Magnetic moments of V2OsO6 (P42/mnm)

The starting structure is that of ReRh2O6 (P42/mnm), with Rh replaced by V, and Re replaced by Os.

Method
VASP relaxed the atoms and the lattice in PBE+U, with PBE PAW potentials (O, V_pv, Os), a 520 eV cutoff, Gaussian smearing of 0.05 eV, U = 3.25 eV on V d and 5×5×3 k-points along the computed cell's own vectors. r2SCAN was run once at that geometry, with no U, from the same starting spins. The spins are collinear and spin–orbit coupling is left out, so no moment has an orbital part. An atom's moment is the part within a sphere round it, so the atoms' moments needn't add up to the cell's. In a test, such moments on V to Ni lay typically 0.2 to 0.4 μB from measured ordered moments. In a test, a search of spin orders like the one below ended with antiparallel spins for three in four known antiferromagnets, and with parallel ones for seven in eight ferromagnets.

Computing times, on virtual CPUs of a shared server
Method | k-points | Work | Runs | Total CPU time
PBE+U (VASP) | 5×5×3 | 1 cell of 18 atoms, relaxed | 6 | 3.2 h
r2SCAN (VASP) | 5×5×3 | 1 cell of 18 atoms, fixed geometry | 1 | 1.7 h
A total includes any relaxation, mostly from another method's geometry, and further runs for band edges, spin states, other properties or references, whose cells and meshes can differ.

In a metal, r2SCAN tends to overstate moments. The PBE+U formation energy is against the pure elements, each relaxed by the same method but with no U on V. It includes the fitted corrections of Wang et al. (2021) that the Materials Project uses: −0.687 eV for each O and −1.700 eV for each V. In a test on known compounds, such values lay typically 0.05 eV per atom from measured enthalpies, and over 0.18 in one case of ten. It doesn't show whether the crystal is stable against other compounds.

Structure
The crystal is tetragonal, P42/mnm (No. 136), with a = 4.559 Å, c = 9.257 Å. These and the sites are of the conventional cell, and the computed one has 18 atoms.

Element | Site | Position | Spin moment in PBE+U (μB) | Spin moment in r2SCAN (μB)
O | 4f | 0.3012, 0.3012, 0 | 0.02 | 0.04
O | 8j | 0.3020, 0.3020, 0.3329 | −0.02 | 0.00
V | 4e | 0, 0, 0.3332 | 1.45 | 1.43
Os | 2a | 0, 0, 0 | 1.31 | 1.66

Results
Property | Method and value
Net spin moment of the 18-atom cell | PBE+U gives 8.82 μB, r2SCAN gives 9.64 μB
Formation energy | PBE+U gives −2.084 eV/atom
Volume | PBE+U gives 10.69 Å³ per atom

In PBE+U the state given has parallel spins, and no gap or one of under 0.1 eV. Its spins started with sizes of 3 μB on V and 1 μB on Os. The crystal was first relaxed from a start with parallel spins, and two other patterns of signs were then tried at that geometry. The first state is the one given. The nearest other had antiparallel spins that cancel, and lay 18 meV per atom of Os or V above it. An order that wasn't tried may lie lower. The relaxation kept the symmetry of the atoms and their starting spins. Any distortions of under 0.02 Å were then averaged out. r2SCAN reached another spin state than PBE+U did.